Relaxed structures: ZrSn3S8

In ZrSn3S8, one S atom in 24 (site 4 of 8) was replaced by P or As. All runs used one cell of 36 atoms, in which the atoms and the lattice relaxed.

ZrSn3S8 (P3m1), relaxed in r2SCAN+rVV10:
{"group": "P3m1", "cell": {"a": 3.665, "c": 23.843}, "sites": [["S", "1a", 0, 0, 0.1263], ["S", "1a", 0, 0, 0.6268], ["S", "1b", "1/3", "2/3", 0.249], ["S", "1b", "1/3", "2/3", 0.4993], ["S", "1b", "1/3", "2/3", 0.7495], ["S", "1b", "1/3", "2/3", 0.997], ["S", "1c", "2/3", "1/3", 0.3765], ["S", "1c", "2/3", "1/3", 0.8756], ["Sn", "1a", 0, 0, 0.4379], ["Sn", "1c", "2/3", "1/3", 0.1876], ["Sn", "1c", "2/3", "1/3", 0.6881], ["Zr", "1a", 0, 0, 0.9363]]}

ZrSn3S8 (P3m1), relaxed in HSE06+D3(BJ):
{"group": "P3m1", "cell": {"a": 3.624, "c": 22.961}, "sites": [["S", "1a", 0, 0, 0.1243], ["S", "1a", 0, 0, 0.6251], ["S", "1b", "1/3", "2/3", 0.2507], ["S", "1b", "1/3", "2/3", 0.501], ["S", "1b", "1/3", "2/3", 0.7515], ["S", "1b", "1/3", "2/3", 0.9993], ["S", "1c", "2/3", "1/3", 0.3746], ["S", "1c", "2/3", "1/3", 0.8736], ["Sn", "1a", 0, 0, 0.4378], ["Sn", "1c", "2/3", "1/3", 0.1874], ["Sn", "1c", "2/3", "1/3", 0.6883], ["Zr", "1a", 0, 0, 0.9364]]}

P substituting for S (site 4 of 8) in ZrSn3S8 (P3m1), 1 in 24, spin-polarized, relaxed in r2SCAN+D3(BJ):
{"group": "P31m", "cell": {"a": 6.373, "c": 23.554}, "sites": [["P", "1a", 0, 0, 0.7483], ["S", "1a", 0, 0, 0.2487], ["S", "1a", 0, 0, 0.5006], ["S", "1a", 0, 0, 0.9954], ["S", "2b", "1/3", "2/3", 0.2488], ["S", "2b", "1/3", "2/3", 0.5006], ["S", "2b", "1/3", "2/3", 0.7524], ["S", "2b", "1/3", "2/3", 0.9952], ["S", "3c", 0, 0.3334, 0.1252], ["S", "3c", 0, 0.3349, 0.6279], ["S", "3c", 0, 0.6667, 0.3771], ["S", "3c", 0, 0.6681, 0.8733], ["Sn", "3c", 0, 0.3334, 0.4389], ["Sn", "3c", 0, 0.6584, 0.6905], ["Sn", "3c", 0, 0.6667, 0.187], ["Zr", "3c", 0, 0.3333, 0.9344]]}

P substituting for S (site 4 of 8) in ZrSn3S8 (P3m1), 1 in 24, spin-polarized, relaxed in rVV10:
{"group": "P31m", "cell": {"a": 6.489, "c": 23.287}, "sites": [["P", "1a", 0, 0, 0.7496], ["S", "1a", 0, 0, 0.2517], ["S", "1a", 0, 0, 0.5027], ["S", "1a", 0, 0, 0.9969], ["S", "2b", "1/3", "2/3", 0.2517], ["S", "2b", "1/3", "2/3", 0.5026], ["S", "2b", "1/3", "2/3", 0.7531], ["S", "2b", "1/3", "2/3", 0.9966], ["S", "3c", 0, 0.3334, 0.1239], ["S", "3c", 0, 0.3363, 0.6244], ["S", "3c", 0, 0.6667, 0.3748], ["S", "3c", 0, 0.6685, 0.8731], ["Sn", "3c", 0, 0.3334, 0.4387], ["Sn", "3c", 0, 0.6598, 0.6892], ["Sn", "3c", 0, 0.6666, 0.1878], ["Zr", "3c", 0, 0.3332, 0.935]]}

P substituting for S (site 4 of 8) in ZrSn3S8 (P3m1), 1 in 24, spin-polarized, relaxed in r2SCAN+rVV10:
{"group": "P31m", "cell": {"a": 6.378, "c": 23.615}, "sites": [["P", "1a", 0, 0, 0.7481], ["S", "1a", 0, 0, 0.2489], ["S", "1a", 0, 0, 0.5005], ["S", "1a", 0, 0, 0.9954], ["S", "2b", "1/3", "2/3", 0.2489], ["S", "2b", "1/3", "2/3", 0.5005], ["S", "2b", "1/3", "2/3", 0.7522], ["S", "2b", "1/3", "2/3", 0.9952], ["S", "3c", 0, 0.3334, 0.1255], ["S", "3c", 0, 0.3349, 0.6278], ["S", "3c", 0, 0.6667, 0.3771], ["S", "3c", 0, 0.668, 0.8734], ["Sn", "3c", 0, 0.3334, 0.4388], ["Sn", "3c", 0, 0.6584, 0.6903], ["Sn", "3c", 0, 0.6667, 0.1872], ["Zr", "3c", 0, 0.3333, 0.9344]]}

P substituting for S (site 4 of 8) in ZrSn3S8 (P3m1), 1 in 24, spin-polarized, relaxed in HSE06+D3(BJ):
{"group": "P31m", "cell": {"a": 6.305, "c": 22.756}, "sites": [["P", "1a", 0, 0, 0.7507], ["S", "1a", 0, 0, 0.2504], ["S", "1a", 0, 0, 0.5022], ["S", "1a", 0, 0, 0.9975], ["S", "2b", "1/3", "2/3", 0.2504], ["S", "2b", "1/3", "2/3", 0.5022], ["S", "2b", "1/3", "2/3", 0.7544], ["S", "2b", "1/3", "2/3", 0.9973], ["S", "3c", 0, 0.3334, 0.1234], ["S", "3c", 0, 0.3341, 0.6264], ["S", "3c", 0, 0.6667, 0.3752], ["S", "3c", 0, 0.6686, 0.8711], ["Sn", "3c", 0, 0.3334, 0.4388], ["Sn", "3c", 0, 0.6584, 0.6907], ["Sn", "3c", 0, 0.6666, 0.1869], ["Zr", "3c", 0, 0.3334, 0.9344]]}

As substituting for S (site 4 of 8) in ZrSn3S8 (P3m1), 1 in 24, spin-polarized, relaxed in r2SCAN+D3(BJ):
{"group": "P31m", "cell": {"a": 6.346, "c": 23.872}, "sites": [["As", "1a", 0, 0, 0.7572], ["S", "1a", 0, 0, 0.249], ["S", "1a", 0, 0, 0.4986], ["S", "1a", 0, 0, 0.9982], ["S", "2b", "1/3", "2/3", 0.249], ["S", "2b", "1/3", "2/3", 0.4984], ["S", "2b", "1/3", "2/3", 0.7486], ["S", "2b", "1/3", "2/3", 0.9982], ["S", "3c", 0, 0.3333, 0.1267], ["S", "3c", 0, 0.3393, 0.6239], ["S", "3c", 0, 0.6669, 0.8772], ["S", "3c", 0, 0.6669, 0.3761], ["Sn", "3c", 0, 0.3334, 0.4373], ["Sn", "3c", 0, 0.6667, 0.1879], ["Sn", "3c", 0, 0.6678, 0.6858], ["Zr", "3c", 0, 0.3334, 0.9378]]}

As substituting for S (site 4 of 8) in ZrSn3S8 (P3m1), 1 in 24, spin-polarized, relaxed in rVV10:
{"group": "P31m", "cell": {"a": 6.465, "c": 23.589}, "sites": [["As", "1a", 0, 0, 0.7587], ["S", "1a", 0, 0, 0.2517], ["S", "1a", 0, 0, 0.5007], ["S", "1a", 0, 0, 0.9994], ["S", "2b", "1/3", "2/3", 0.2518], ["S", "2b", "1/3", "2/3", 0.5005], ["S", "2b", "1/3", "2/3", 0.7502], ["S", "2b", "1/3", "2/3", 0.9993], ["S", "3c", 0, 0.3334, 0.1252], ["S", "3c", 0, 0.3401, 0.6208], ["S", "3c", 0, 0.667, 0.3739], ["S", "3c", 0, 0.6673, 0.8767], ["Sn", "3c", 0, 0.3334, 0.4372], ["Sn", "3c", 0, 0.6667, 0.1884], ["Sn", "3c", 0, 0.6669, 0.6849], ["Zr", "3c", 0, 0.3334, 0.9382]]}

As substituting for S (site 4 of 8) in ZrSn3S8 (P3m1), 1 in 24, spin-polarized, relaxed in r2SCAN+rVV10:
{"group": "P31m", "cell": {"a": 6.35, "c": 23.933}, "sites": [["As", "1a", 0, 0, 0.757], ["S", "1a", 0, 0, 0.2492], ["S", "1a", 0, 0, 0.4985], ["S", "1a", 0, 0, 0.9982], ["S", "2b", "1/3", "2/3", 0.2492], ["S", "2b", "1/3", "2/3", 0.4983], ["S", "2b", "1/3", "2/3", 0.7484], ["S", "2b", "1/3", "2/3", 0.9982], ["S", "3c", 0, 0.3333, 0.127], ["S", "3c", 0, 0.3393, 0.6238], ["S", "3c", 0, 0.6668, 0.8773], ["S", "3c", 0, 0.6669, 0.3761], ["Sn", "3c", 0, 0.3334, 0.4373], ["Sn", "3c", 0, 0.6667, 0.188], ["Sn", "3c", 0, 0.6678, 0.6856], ["Zr", "3c", 0, 0.3334, 0.9378]]}
